Orthorhombic MgScB4 from first principles

The starting structure is that of MgB2 (P6/mmm), with 1/2 of the Mg replaced by Sc in one ordered arrangement.

PBEsol: plane-wave DFT (VASP), gave the structure
SevenNet-0: machine-learned potential, relaxed for itself

Computing times, on virtual CPUs of a shared server
Method | k-points | One run
PBEsol (VASP) | 12×11×7 | 1.9 min on 1 CPU
SCAN (VASP) | 12×11×7 | 5.9 min on 1 CPU
SevenNet-0 | n/a | under 1 s on 1 CPU
One run is the wall time to compute the 6-atom cell from scratch, at fixed geometry with those k-points, plus any analysis of its bands, orbitals and charges, which differs between methods.

The density of states is a broadened average over interpolated bands, and can be 20% or more from the value at the Fermi level itself.

data_MgScB4
_symmetry_space_group_name_H-M 'Pmmm'
_symmetry_Int_Tables_number 47
_cell_length_a 3.108
_cell_length_b 3.5
_cell_length_c 5.318
_cell_angle_alpha 90
_cell_angle_beta 90
_cell_angle_gamma 90
loop_
_atom_site_label
_atom_site_fract_x
_atom_site_fract_y
_atom_site_fract_z
B1 0 0.5 0.3306
B2 0.5 0.5 0.1656
Mg1 0 0 0
Sc1 0.5 0 0.5

At 0 K, SevenNet-0 finds no imaginary vibration in a supercell of 48 atoms.

Property | PBEsol | SevenNet-0
Formation energy (eV/atom) | −0.517 | −0.539
Volume per atom (Å³) | 9.64 | 9.87
Bulk modulus (GPa) | n/a | 137
Density of states at E_F (states/eV per atom) | 0.20 | n/a

It has no band gap in PBEsol, and the states at the Fermi level are mainly B p and Sc d.